Tetragonal Ru2RhNi2Al5 from first principles

The starting structure is that of RuAl (Pm-3m), with 2/5 of the Ru replaced by Ni and 1/5 of the Ru replaced by Rh in one ordered arrangement.

How was it computed?
Our DFT code relaxed the cell in r2SCAN, with our DFT code's soft PAW datasets, plane waves to 500 eV, Gaussian smearing of 0.1 eV. That geometry also served for the hybrid HSE06 (our DFT code). A copy was also relaxed with PBEsol (our DFT code) and the machine-learned potential PET-OMat-S.

Computing times, on virtual CPUs of a shared AMD EPYC server
Method | k-points | One run
r2SCAN (our DFT code) | 11×11×2 | 49 s on 1 CPU
r2SCAN (VASP) | 11×11×2 | not given
PBEsol (our DFT code) | 11×11×2 | 23 s on 1 CPU
TM (VASP) | 11×11×2 | not given
r2SCAN (our DFT code, second run) | 11×11×2 | 38 s on 1 CPU
HSE06 (our DFT code) | 10×10×2 | 61 s on 4 CPUs
PET-OMat-S | n/a | under 1 s on 1 CPU
One run is the wall time to compute the 10-atom cell from scratch, at fixed geometry with those k-points, plus any analysis of its bands, orbitals and charges, which differs between methods.

The properties listed below are for a state with no moment on Ni. HSE06 tends to make a metal's bands too wide and its moments too large, so a GGA is often nearer to measurement. The density of states is a broadened average over interpolated bands, and can be 20% or more from the value at the Fermi level itself.

Where are the atoms?
Tetragonal, P4mm (No. 99), with a = 2.971 Å, c = 14.373 Å
Al 1a (0, 0, 0.0036), 1a (0, 0, 0.2058), 1a (0, 0, 0.3996), 1a (0, 0, 0.5908), 1a (0, 0, 0.8005)
Ni 1b (1/2, 1/2, 0.3078), 1b (1/2, 1/2, 0.4934)
Ru 1b (1/2, 1/2, 0.1092), 1b (1/2, 1/2, 0.8991)
Rh 1b (1/2, 1/2, 0.6902)

What does the calculation predict?
Property | r2SCAN | HSE06 | PBEsol | PET-OMat-S
Formation energy (eV/atom) | −0.803 | n/a | −0.749 | −0.744
Volume per atom (Å³) | 12.69 | n/a | 12.63 | 12.98
Bulk modulus (GPa) | n/a | n/a | 197 | 176
Density of states at E_F (states/eV per atom) | 0.42 | 0.25 | 0.47 | n/a
Shear modulus (GPa) | n/a | n/a | 108 | 94
Debye temperature from elasticity (K) | n/a | n/a | 546 | 513
Highest phonon at Γ (cm⁻¹) | n/a | n/a | 406 | 382

It has no band gap in r2SCAN. It has none in HSE06 either.

What is known of its stability?
At 0 K, PBEsol finds no imaginary vibration at the zone centre.